Monoclinic Pt5Te4 from first principles

This crystal was modelled from Pt5Se4 (P21/c) by replacing Se by Te.

Structure relaxed by r2SCAN in the program VASP. Relaxed separately: PBEsol (VASP) and the machine-learned potential PET-OMAD-S.

Computing times, on virtual CPUs of a shared AMD EPYC server
Method | k-points | One run
r2SCAN (VASP) | 5×7×3 | not given
r2SCAN (GPAW) | 5×7×3 | 11 min on 8 CPUs
PBEsol (VASP) | 5×7×3 | not given
TPSS (VASP) | 5×7×3 | not given
PET-OMAD-S | n/a | under 1 s on 1 CPU
One run is the wall time to compute the 18-atom cell from scratch, at fixed geometry with those k-points, plus any analysis of its bands, orbitals and charges, which differs between methods.

The density of states is a broadened average over interpolated bands, and can be 20% or more from the value at the Fermi level itself.

The crystal is monoclinic (P21/c). Its primitive cell in POSCAR format:
Pt5Te4
1.0
6.9352 0 -0.0282
0 4.9232 0
-2.3679 0 11.5204
Te Pt
8 10
Direct
0.0888 0.3632 0.8619
0.9112 0.8632 0.6381
0.9112 0.6368 0.1381
0.0888 0.1368 0.3619
0.4821 0.9548 0.8564
0.5179 0.4548 0.6436
0.5179 0.0452 0.1436
0.4821 0.5452 0.3564
0.6697 0.3346 0.9946
0.3303 0.8346 0.5054
0.3303 0.6654 0.0054
0.6697 0.1654 0.4946
0.7777 0.6636 0.828
0.2223 0.1636 0.672
0.2223 0.3364 0.172
0.7777 0.8364 0.328
0 0 0
0 0.5 0.5

At 0 K, PET-OMAD-S finds no imaginary vibration in a supercell of 72 atoms.

Property | r2SCAN | PBEsol | PET-OMAD-S
Formation energy (eV/atom) | −0.346 | −0.289 | −0.235
Volume per atom (Å³) | 21.83 | 21.31 | 21.49
Bulk modulus (GPa) | n/a | n/a | 127
Density of states within 0.4 eV of E_F (states/eV per atom) | 0.35 | 0.36 | n/a

It has no band gap in r2SCAN, and the states at the Fermi level are mainly Pt d and Te p.